Relaxed structures: Zr2TiS6

In Zr2TiS6, every Ti atom was replaced by Mo, Sn or W. Each began in the structure of Zr2TiS6, and the atoms and the lattice relaxed within its symmetry.

Zr2TiS6 (C2/m), relaxed in r2SCAN+rVV10 (our DFT code):
{"group": "C2/m", "cell": {"a": 13.211, "b": 3.594, "c": 8.53, "beta": 105.11}, "sites": [["S", "4i", 0.0252, 0, 0.2927], ["S", "4i", 0.1301, 0.5, 0.0196], ["S", "4i", 0.1926, 0.5, 0.6375], ["Ti", "2a", 0, 0, 0], ["Zr", "4i", 0.1662, 0.5, 0.3265]]}

Zr2TiS6 (C2/m), relaxed in LDA (SIESTA):
{"group": "C2/m", "cell": {"a": 12.629, "b": 3.506, "c": 8.199, "beta": 103.55}, "sites": [["S", "4i", 0.0193, 0, 0.2991], ["S", "4i", 0.1352, 0.5, 0.0138], ["S", "4i", 0.1877, 0.5, 0.6436], ["Ti", "2a", 0, 0, 0], ["Zr", "4i", 0.1654, 0.5, 0.3265]]}

Zr2MoS6 (C2/m), spin-polarized, unstable to distortion according to a learned potential, relaxed in rVV10 (our DFT code) (doubtful: the cells may be in different spin or electronic states, so their differences needn't come from the stated change):
{"group": "C2/m", "cell": {"a": 13.215, "b": 3.571, "c": 8.523, "beta": 105.17}, "sites": [["Mo", "2a", 0, 0, 0], ["S", "4i", 0.0197, 0, 0.2988], ["S", "4i", 0.1354, 0.5, 0.0171], ["S", "4i", 0.1939, 0.5, 0.6419], ["Zr", "4i", 0.1624, 0.5, 0.327]]}

Zr2MoS6 (C2/m), spin-polarized, unstable to distortion according to a learned potential, relaxed in LDA (SIESTA) (doubtful):
{"group": "C2/m", "cell": {"a": 12.693, "b": 3.423, "c": 8.122, "beta": 104.98}, "sites": [["Mo", "2a", 0, 0, 0], ["S", "4i", 0.014, 0, 0.3038], ["S", "4i", 0.1383, 0.5, 0.0093], ["S", "4i", 0.1894, 0.5, 0.6478], ["Zr", "4i", 0.1614, 0.5, 0.3249]]}

Zr2SnS6 (C2/m), relaxed in rVV10 (our DFT code):
{"group": "C2/m", "cell": {"a": 13.331, "b": 3.704, "c": 8.817, "beta": 103.56}, "sites": [["S", "4i", 0.0226, 0, 0.3113], ["S", "4i", 0.14, 0.5, 0.0365], ["S", "4i", 0.2017, 0.5, 0.6436], ["Sn", "2a", 0, 0, 0], ["Zr", "4i", 0.1592, 0.5, 0.3479]]}

Zr2SnS6 (C2/m), relaxed in LDA (SIESTA):
{"group": "C2/m", "cell": {"a": 12.8, "b": 3.608, "c": 8.484, "beta": 102.77}, "sites": [["S", "4i", 0.0195, 0, 0.316], ["S", "4i", 0.1448, 0.5, 0.033], ["S", "4i", 0.1987, 0.5, 0.6478], ["Sn", "2a", 0, 0, 0], ["Zr", "4i", 0.1598, 0.5, 0.3469]]}

Zr2WS6 (C2/m), unstable to distortion according to a learned potential, relaxed in rVV10 (our DFT code) (doubtful: the cells may be in different spin or electronic states, so their differences needn't come from the stated change):
{"group": "C2/m", "cell": {"a": 13.328, "b": 3.535, "c": 8.482, "beta": 106.05}, "sites": [["S", "4i", 0.0194, 0, 0.2975], ["S", "4i", 0.1337, 0.5, 0.0134], ["S", "4i", 0.1928, 0.5, 0.6425], ["W", "2a", 0, 0, 0], ["Zr", "4i", 0.1637, 0.5, 0.3254]]}

Zr2WS6 (C2/m), unstable to distortion according to a learned potential, relaxed in LDA (SIESTA):
{"group": "C2/m", "cell": {"a": 12.747, "b": 3.415, "c": 8.131, "beta": 105.18}, "sites": [["S", "4i", 0.014, 0, 0.302], ["S", "4i", 0.1375, 0.5, 0.0093], ["S", "4i", 0.1892, 0.5, 0.6479], ["W", "2a", 0, 0, 0], ["Zr", "4i", 0.1623, 0.5, 0.3262]]}

Zr2SnS6 (C2/m), held on the lattice of Zr2TiS6, relaxed in r2SCAN+rVV10 (our DFT code):
{"group": "C2/m", "cell": {"a": 13.209, "b": 3.595, "c": 8.531, "beta": 105.11}, "sites": [["S", "4i", 0.021, 0, 0.3114], ["S", "4i", 0.139, 0.5, 0.03], ["S", "4i", 0.2009, 0.5, 0.647], ["Sn", "2a", 0, 0, 0], ["Zr", "4i", 0.1598, 0.5, 0.3435]]}

Zr2SnS6 (C2/m), held on the lattice of Zr2TiS6, relaxed in rVV10 (our DFT code):
{"group": "C2/m", "cell": {"a": 13.185, "b": 3.624, "c": 8.548, "beta": 104.45}, "sites": [["S", "4i", 0.0198, 0, 0.3159], ["S", "4i", 0.1421, 0.5, 0.0305], ["S", "4i", 0.2004, 0.5, 0.6494], ["Sn", "2a", 0, 0, 0], ["Zr", "4i", 0.1591, 0.5, 0.3457]]}

Zr2SnS6 (C2/m), held on the lattice of Zr2TiS6, relaxed in LDA (SIESTA):
{"group": "C2/m", "cell": {"a": 12.63, "b": 3.506, "c": 8.197, "beta": 103.55}, "sites": [["S", "4i", 0.0169, 0, 0.3221], ["S", "4i", 0.1478, 0.5, 0.0247], ["S", "4i", 0.1955, 0.5, 0.6531], ["Sn", "2a", 0, 0, 0], ["Zr", "4i", 0.1607, 0.5, 0.3433]]}
